Crystal record: RbK7O4 (Imm2)

This crystal was modelled from Li2O (Pnnm) by replacing Li by K, then replacing 12.5% of the K by Na in an ordered pattern, then replacing Na by Rb.

VASP relaxed the cell in r2SCAN, with PBE PAW potentials (O, K_sv, Rb_sv), a 520 eV cutoff, Gaussian smearing of 0.1 eV. That geometry also served for the hybrid HSE06 (VASP). A copy was also relaxed with PBEsol (VASP) and the machine-learned potential MACE-MPA-0.

Computing times, on virtual CPUs of a shared AMD EPYC server
Method | k-points | One run
r2SCAN (VASP) | 5×5×5 | 5.3 min on 12 CPUs
PBEsol (VASP) | 5×5×5 | 4.1 min on 2 CPUs
HSE06 (VASP) | 3×3×3 | 11 min on 16 CPUs
MACE-MPA-0 | n/a | under 1 s on 1 CPU
One run is the wall time to compute the 12-atom cell from scratch, at fixed geometry with those k-points, plus any analysis of its bands, orbitals and charges, which differs between methods.

Band gap (eV): r2SCAN gives 0.90, HSE06 gives 1.77, PBEsol gives 0.60
Formation energy (eV/atom): r2SCAN gives −1.108, PBEsol gives −1.024, MACE-MPA-0 gives −1.073
Volume per atom (Å³): r2SCAN gives 26.26, PBEsol gives 25.93, MACE-MPA-0 gives 27.40
Bulk modulus (GPa): MACE-MPA-0 gives 22
Harmonic-mean electron mass (m_e): r2SCAN gives 0.410, PBEsol gives 0.359

In r2SCAN the gap is nearly direct; the valence edge is mainly O p.

At 0 K, MACE-MPA-0 finds no imaginary vibration at the zone centre.

The crystal is orthorhombic (Imm2). Its primitive cell in POSCAR format:
RbK7O4
1.0
6.1003 0.066 4.2348
0.066 6.1003 4.2348
-6.1003 -0.066 4.2348
Rb K O
1 7 4
Direct
0 0.3094 0.6906
0.5 0.3153 0.1847
0 0.6873 0.3127
0.5 0.6928 0.8072
0.5624 0.1852 0.754
0.0608 0.1852 0.2524
0.9392 0.8083 0.754
0.4376 0.8083 0.2524
0 0.9897 0.0103
0.5 0.0046 0.4954
0.255 0.5069 0.7481
0.745 0.5069 0.2381

K has 3 O at 2.63 to 2.72 Å; Rb has 3 O at 2.76 to 2.79 Å.